Relaxed structures: HfTa2C3

A uniaxial stress strained HfTa2C3 along [010]. Positive strain is tensile. Indices refer to the conventional cell of the ordered crystal (C2/m). On the cubic axes of the simpler crystal in which Hf and Ta aren't told apart, [010] is of the type <110>. The atoms and the rest of the lattice relaxed, so that the only stress is the imposed one.

HfTa2C3 (C2/m), -3% uniaxial strain along [010], relaxed in PBE (VASP):
{"group": "C2/m", "cell": {"a": 5.573, "b": 9.311, "c": 5.582, "beta": 109.01}, "sites": [["C", "4i", 0.2444, 0, 0.7425], ["C", "8j", 0.25, 0.3349, 0.7455], ["Hf", "4g", 0, 0.3331, 0], ["Ta", "2a", 0, 0, 0], ["Ta", "2d", 0, 0.5, 0.5], ["Ta", "4h", 0, 0.1682, 0.5]]}

HfTa2C3 (C2/m), -1.5% uniaxial strain along [010], relaxed in PBE (VASP):
{"group": "C2/m", "cell": {"a": 5.557, "b": 9.455, "c": 5.567, "beta": 109.22}, "sites": [["C", "4i", 0.2445, 0, 0.7425], ["C", "8j", 0.25, 0.3349, 0.7454], ["Hf", "4g", 0, 0.3332, 0], ["Ta", "2a", 0, 0, 0], ["Ta", "2d", 0, 0.5, 0.5], ["Ta", "4h", 0, 0.1682, 0.5]]}

HfTa2C3 (C2/m), +1.5% uniaxial strain along [010], relaxed in PBE (VASP):
{"group": "C2/m", "cell": {"a": 5.524, "b": 9.743, "c": 5.536, "beta": 109.59}, "sites": [["C", "4i", 0.2444, 0, 0.7426], ["C", "8j", 0.2499, 0.1651, 0.2548], ["Hf", "4g", 0, 0.3334, 0], ["Ta", "2a", 0, 0, 0], ["Ta", "2d", 0, 0.5, 0.5], ["Ta", "4h", 0, 0.1681, 0.5]]}

HfTa2C3 (C2/m), +3% uniaxial strain along [010], relaxed in PBE (VASP):
{"group": "C2/m", "cell": {"a": 5.509, "b": 9.887, "c": 5.521, "beta": 109.74}, "sites": [["C", "4i", 0.2444, 0, 0.7426], ["C", "8j", 0.2498, 0.165, 0.2549], ["Hf", "4g", 0, 0.3335, 0], ["Ta", "2a", 0, 0, 0], ["Ta", "2d", 0, 0.5, 0.5], ["Ta", "4h", 0, 0.168, 0.5]]}

HfTa2C3 (C2/m), +3% uniaxial strain along [010], other dimensions held, relaxed in PBE (VASP):
{"group": "C2/m", "cell": {"a": 5.54, "b": 9.887, "c": 5.551, "beta": 109.42}, "sites": [["C", "4i", 0.2443, 0, 0.7425], ["C", "8j", 0.2499, 0.165, 0.255], ["Hf", "4g", 0, 0.3335, 0], ["Ta", "2a", 0, 0, 0], ["Ta", "2d", 0, 0.5, 0.5], ["Ta", "4h", 0, 0.1679, 0.5]]}
